Relaxed structures: AlNbCN

One point defect at a time was put into AlNbCN: Al-on-C antisite; Al vacancy. The perfect cell has 36 atoms. Its lattice was held, and the atoms relaxed.

AlNbCN (P3m1), relaxed in r2SCAN+SOC:
{"group": "P3m1", "cell": {"a": 3.237, "c": 5.529}, "sites": [["Al", "1b", "1/3", "2/3", 0.0004], ["C", "1b", "1/3", "2/3", 0.638], ["N", "1c", "2/3", "1/3", 0.1044], ["Nb", "1c", "2/3", "1/3", 0.4872]]}

A neutral Al-on-C antisite in AlNbCN (P3m1), 36-atom cell, relaxed in r2SCAN:
{"group": "R3m", "cell": {"a": 9.714, "c": 16.585}, "sites": [["Al", "3a", 0, 0, 0.002], ["Al", "3a", 0, 0, 0.2212], ["Al", "3a", 0, 0, 0.5426], ["Al", "3a", 0, 0, 0.8545], ["Al", "18c", 0.0023, 0.3385, 0.2257], ["C", "3a", 0, 0, 0.3441], ["C", "3a", 0, 0, 0.6577], ["C", "18c", 0.0036, 0.3342, 0.3445], ["N", "9b", 0.2166, 0.4332, 0.5207], ["N", "9b", 0.2192, 0.4385, 0.1823], ["N", "9b", 0.2204, 0.4408, 0.8626], ["Nb", "9b", 0.2043, 0.1022, 0.7251], ["Nb", "9b", 0.2062, 0.4125, 0.7411], ["Nb", "9b", 0.2197, 0.4395, 0.0569]]}

A neutral Al-on-C antisite in AlNbCN (P3m1), 36-atom cell, relaxed in PBEsol:
{"group": "R3m", "cell": {"a": 9.668, "c": 16.561}, "sites": [["Al", "3a", 0, 0, 0.2231], ["Al", "3a", 0, 0, 0.5426], ["Al", "3a", 0, 0, 0.8506], ["Al", "3a", 0, 0, 0.9978], ["Al", "18c", 0.0019, 0.3384, 0.2255], ["C", "3a", 0, 0, 0.3463], ["C", "3a", 0, 0, 0.6584], ["C", "18c", 0.0003, 0.3322, 0.6778], ["N", "9b", 0.2174, 0.4347, 0.5197], ["N", "9b", 0.2192, 0.4383, 0.1826], ["N", "9b", 0.221, 0.442, 0.8636], ["Nb", "9b", 0.2071, 0.4143, 0.7422], ["Nb", "9b", 0.2075, 0.1037, 0.7241], ["Nb", "9b", 0.2196, 0.4392, 0.0582]]}

A neutral Al-on-C antisite in AlNbCN (P3m1), 36-atom cell, relaxed in r2SCAN+SOC:
{"group": "R3m", "cell": {"a": 9.712, "c": 16.588}, "sites": [["Al", "3a", 0, 0, 0.0022], ["Al", "3a", 0, 0, 0.2213], ["Al", "3a", 0, 0, 0.5426], ["Al", "3a", 0, 0, 0.8546], ["Al", "18c", 0.0025, 0.3385, 0.2257], ["C", "3a", 0, 0, 0.3441], ["C", "3a", 0, 0, 0.6577], ["C", "18c", 0.0037, 0.3343, 0.3444], ["N", "9b", 0.2166, 0.4332, 0.5208], ["N", "9b", 0.2193, 0.4385, 0.1822], ["N", "9b", 0.2204, 0.4409, 0.8626], ["Nb", "9b", 0.2042, 0.1021, 0.7252], ["Nb", "9b", 0.2062, 0.4125, 0.7412], ["Nb", "9b", 0.2196, 0.4392, 0.0568]]}

A neutral Al vacancy in AlNbCN (P3m1), 36-atom cell, relaxed in r2SCAN:
{"group": "R3m", "cell": {"a": 9.714, "c": 16.585}, "sites": [["Al", "3a", 0, 0, 0.2125], ["Al", "3a", 0, 0, 0.5558], ["Al", "18c", 0.0004, 0.3337, 0.2228], ["C", "3a", 0, 0, 0.0247], ["C", "3a", 0, 0, 0.3295], ["C", "3a", 0, 0, 0.6826], ["C", "18c", 0.0089, 0.3363, 0.0113], ["N", "9b", 0.2044, 0.4089, 0.5111], ["N", "9b", 0.2194, 0.4388, 0.8494], ["N", "9b", 0.2205, 0.441, 0.1922], ["Nb", "9b", 0.2055, 0.1028, 0.396], ["Nb", "9b", 0.2201, 0.4402, 0.3964], ["Nb", "9b", 0.2203, 0.4406, 0.7255]]}

A neutral Al vacancy in AlNbCN (P3m1), 36-atom cell, relaxed in PBEsol:
{"group": "R3m", "cell": {"a": 9.668, "c": 16.561}, "sites": [["Al", "3a", 0, 0, 0.214], ["Al", "3a", 0, 0, 0.5566], ["Al", "18c", 0, 0.3338, 0.5562], ["C", "3a", 0, 0, 0.0208], ["C", "3a", 0, 0, 0.332], ["C", "3a", 0, 0, 0.6823], ["C", "18c", 0.0093, 0.3362, 0.0112], ["N", "9b", 0.2052, 0.4104, 0.5104], ["N", "9b", 0.2199, 0.4397, 0.8494], ["N", "9b", 0.2207, 0.4414, 0.1921], ["Nb", "9b", 0.2074, 0.1037, 0.3972], ["Nb", "9b", 0.22, 0.44, 0.3959], ["Nb", "9b", 0.2209, 0.4418, 0.7256]]}

A neutral Al vacancy in AlNbCN (P3m1), 36-atom cell, relaxed in r2SCAN+SOC:
{"group": "R3m", "cell": {"a": 9.712, "c": 16.588}, "sites": [["Al", "3a", 0, 0, 0.2125], ["Al", "3a", 0, 0, 0.5558], ["Al", "18c", 0.0004, 0.3337, 0.2229], ["C", "3a", 0, 0, 0.0245], ["C", "3a", 0, 0, 0.3296], ["C", "3a", 0, 0, 0.6826], ["C", "18c", 0.0089, 0.3364, 0.0113], ["N", "9b", 0.2044, 0.4089, 0.5111], ["N", "9b", 0.2194, 0.4388, 0.8493], ["N", "9b", 0.2205, 0.4409, 0.1923], ["Nb", "9b", 0.2056, 0.1028, 0.396], ["Nb", "9b", 0.2201, 0.4403, 0.3964], ["Nb", "9b", 0.2204, 0.4407, 0.7255]]}
